Crystal record: PtAg2Au3 (P4mm)

PtAg2Au3 was derived from PtAg2Cu3 (Pmm2; itself made from Ag by substitution) by replacing Cu by Au.

The geometry is from LDA (VASP, 500 eV cutoff) under symmetry constraints. Values from the machine-learned potential PET-OMat-S follow a separate relaxation.

Computing times, on virtual CPUs of a shared server
Method | k-points | One run
LDA (VASP) | 14×14×4 | 2.8 min on 1 CPU
PET-OMat-S | n/a | under 1 s on 1 CPU
One run is the wall time to compute the 6-atom cell from scratch, at fixed geometry with those k-points, plus any analysis of its bands, orbitals and charges, which differs between methods.

The density of states is a broadened average over interpolated bands, and can be 20% or more from the value at the Fermi level itself.

The crystal is tetragonal (P4mm). Its primitive cell in extended XYZ format, in Å:
6
Lattice="2.8259 0 0 0 2.8259 0 0 0 12.0929" pbc="T T T"
Au 0 0 3.991
Au 1.413 1.413 6.071
Au 0 0 8.135
Ag 0 0 12.056
Ag 1.413 1.413 1.961
Pt 1.413 1.413 10.111

Property | Method and value
Formation energy (eV/atom) | LDA gives −0.002, PET-OMat-S gives −0.013
Volume per atom (Å³) | LDA gives 16.09, PET-OMat-S gives 17.39
Bulk modulus (GPa) | PET-OMat-S gives 130
Density of states at E_F (states/eV per atom) | LDA gives 0.35

It has no band gap in LDA.

At 0 K, PET-OMat-S finds no imaginary vibration in a supercell of 24 atoms.